Relaxed structures: Mo4SSe7

One point defect at a time was put into Mo4SSe7: S-on-Se antisite (site 4 of 7); H interstitial. The perfect cell has 24 atoms. Its lattice was held, and the atoms relaxed.

Mo4SSe7 (Pm), relaxed in LDA (CP2K):
{"group": "Pm", "cell": {"a": 5.621, "b": 3.246, "c": 12.719, "beta": 90.02}, "sites": [["Mo", "1a", 0.3332, 0, 0.2511], ["Mo", "1a", 0.663, 0, 0.7463], ["Mo", "1b", 0.17, 0.5, 0.7463], ["Mo", "1b", 0.8337, 0.5, 0.2515], ["S", "1a", 0.333, 0, 0.6282], ["Se", "1a", 0.3328, 0, 0.8792], ["Se", "1a", 0.6661, 0, 0.3823], ["Se", "1a", 0.667, 0, 0.1205], ["Se", "1b", 0.1664, 0.5, 0.1203], ["Se", "1b", 0.1677, 0.5, 0.3825], ["Se", "1b", 0.8333, 0.5, 0.6154], ["Se", "1b", 0.8337, 0.5, 0.8764]]}

A neutral S-on-Se antisite (site 4 of 7) in Mo4SSe7 (Pm), 24-atom cell, relaxed in r2SCAN+D3(BJ) (VASP):
24
Lattice="-5.69 3.2857 0.0007 5.69 3.2857 -0.0007 0.0016 3.2857 -12.9537" pbc="T T T"
Se 0.945 4.929 -11.373
Se -1.893 6.569 -11.371
Se 3.797 6.574 -11.372
Se 0.948 8.214 -11.371
Mo -0.946 4.929 -9.704
Mo -3.793 6.572 -9.71
Mo 1.897 6.571 -9.711
Mo -0.947 8.214 -9.707
Se -1.899 3.285 -8.045
Se -4.736 4.929 -8.043
Se 0.954 4.929 -8.042
Se -1.899 6.572 -8.045
Se 4.743 4.929 -4.953
Se -0.95 4.929 -4.918
S 1.898 3.284 -4.759
S 1.898 6.573 -4.759
Mo 0.948 1.643 -3.26
Mo -1.906 3.269 -3.261
Mo 3.784 3.303 -3.261
Mo 0.968 4.929 -3.26
S -0.946 1.643 -1.769
Se -3.795 3.286 -1.572
Se 1.895 3.285 -1.573
Se -0.946 4.929 -1.608

A neutral S-on-Se antisite (site 4 of 7) in Mo4SSe7 (Pm), 24-atom cell, relaxed in rev-vdW-DF2 (VASP):
24
Lattice="-5.6898 3.2858 0.0006 5.6898 3.2858 -0.0006 0.0013 3.2858 -12.9705" pbc="T T T"
Se 0.945 4.929 -11.406
Se -1.892 6.569 -11.404
Se 3.798 6.574 -11.405
Se 0.948 8.214 -11.403
Mo -0.945 4.929 -9.717
Mo -3.792 6.573 -9.723
Mo 1.898 6.57 -9.724
Mo -0.947 8.214 -9.719
Se -1.899 3.285 -8.038
Se -4.735 4.929 -8.036
Se 0.955 4.929 -8.034
Se -1.899 6.572 -8.038
Se 4.742 4.929 -4.976
Se -0.951 4.929 -4.942
S 1.897 3.284 -4.777
S 1.897 6.574 -4.777
Mo 0.948 1.643 -3.265
Mo -1.907 3.269 -3.264
Mo 3.783 3.303 -3.265
Mo 0.967 4.929 -3.266
S -0.946 1.643 -1.758
Se -3.796 3.286 -1.558
Se 1.894 3.285 -1.558
Se -0.947 4.929 -1.592

A neutral S-on-Se antisite (site 4 of 7) in Mo4SSe7 (Pm), 24-atom cell, relaxed in LDA (CP2K):
24
Lattice="-5.6212 3.2459 0.0009 5.6212 3.2459 -0.0009 0.002 3.2459 -12.7191" pbc="T T T"
Se 0.934 4.869 -11.198
Se -1.868 6.489 -11.195
Se 3.753 6.495 -11.196
Se 0.937 8.115 -11.194
Mo -0.933 4.869 -9.524
Mo -3.746 6.493 -9.532
Mo 1.876 6.49 -9.533
Mo -0.934 8.115 -9.528
Se -1.876 3.246 -7.863
Se -4.677 4.869 -7.862
Se 0.945 4.869 -7.86
Se -1.876 6.492 -7.863
Se -0.939 4.869 -4.865
Se 4.685 4.869 -4.9
S 1.873 3.244 -4.702
S 1.873 6.493 -4.702
Mo 0.936 1.623 -3.205
Mo -1.884 3.229 -3.204
Mo 3.737 3.263 -3.205
Mo 0.955 4.869 -3.206
S -0.935 1.623 -1.713
Se -3.75 3.247 -1.514
Se 1.871 3.245 -1.515
Se -0.936 4.869 -1.549

A neutral H interstitial in Mo4SSe7 (Pm), 24-atom cell, relaxed in r2SCAN+D3(BJ) (VASP):
25
Lattice="-5.69 3.2857 0.0007 5.69 3.2857 -0.0007 0.0016 3.2857 -12.9537" pbc="T T T"
Se 0.918 4.88 -11.389
Se -1.934 6.506 -11.419
Se 3.739 6.506 -11.385
Se 0.918 8.132 -11.389
H -0.028 3.22 -9.699
Mo -1.011 4.91 -9.7
Mo -3.782 6.506 -9.704
Mo 1.855 6.506 -9.705
Mo -1.011 8.101 -9.7
Se -1.955 3.22 -8.021
Se -4.766 4.846 -8.015
Se 0.924 4.88 -8.016
Se -1.938 6.506 -7.986
Se -0.984 4.862 -4.942
Se 4.706 4.864 -4.943
S 1.859 3.22 -4.786
S 1.859 6.506 -4.785
Mo 0.933 1.578 -3.281
Mo -1.955 3.22 -3.279
Mo 3.735 3.22 -3.283
Mo 0.933 4.862 -3.281
Se -0.982 1.576 -1.628
Se -3.834 3.22 -1.59
Se 1.858 3.22 -1.591
Se -0.982 4.864 -1.628

A neutral H interstitial in Mo4SSe7 (Pm), 24-atom cell, relaxed in rev-vdW-DF2 (VASP):
25
Lattice="-5.6898 3.2858 0.0006 5.6898 3.2858 -0.0006 0.0013 3.2858 -12.9705" pbc="T T T"
Se 0.92 4.883 -11.432
Se -1.934 6.506 -11.445
Se 3.736 6.506 -11.427
Se 0.92 8.129 -11.432
H -0.034 3.22 -9.71
Mo -1.001 4.896 -9.711
Mo -3.8 6.506 -9.716
Mo 1.855 6.506 -9.717
Mo -1.001 8.115 -9.711
Se -1.959 3.22 -8.003
Se -4.764 4.843 -7.996
Se 0.926 4.883 -7.996
Se -1.939 6.506 -7.984
Se -0.984 4.862 -4.969
Se 4.706 4.864 -4.969
S 1.859 3.22 -4.807
S 1.86 6.506 -4.807
Mo 0.933 1.577 -3.288
Mo -1.955 3.22 -3.284
Mo 3.735 3.22 -3.29
Mo 0.933 4.863 -3.288
Se -0.982 1.576 -1.612
Se -3.834 3.22 -1.576
Se 1.857 3.22 -1.576
Se -0.982 4.864 -1.612

A neutral H interstitial in Mo4SSe7 (Pm), 24-atom cell, relaxed in LDA (CP2K):
25
Lattice="-5.6212 3.2459 0.0009 5.6212 3.2459 -0.0009 0.002 3.2459 -12.7191" pbc="T T T"
Se 0.908 4.823 -11.217
Se -1.911 6.427 -11.239
Se 3.693 6.427 -11.212
Se 0.908 8.03 -11.217
H -0.034 3.181 -9.515
Mo -0.99 4.842 -9.518
Mo -3.751 6.427 -9.522
Mo 1.832 6.427 -9.524
Mo -0.99 8.011 -9.518
Se -1.934 3.181 -7.83
Se -4.706 4.784 -7.822
Se 0.915 4.824 -7.823
Se -1.917 6.427 -7.802
Se -0.971 4.802 -4.893
Se 4.65 4.805 -4.894
S 1.837 3.181 -4.735
S 1.838 6.427 -4.735
Mo 0.923 1.558 -3.231
Mo -1.931 3.181 -3.227
Mo 3.69 3.181 -3.233
Mo 0.923 4.803 -3.231
Se -0.969 1.557 -1.573
Se -0.969 4.805 -1.573
Se -3.787 3.181 -1.535
Se 1.837 3.181 -1.535
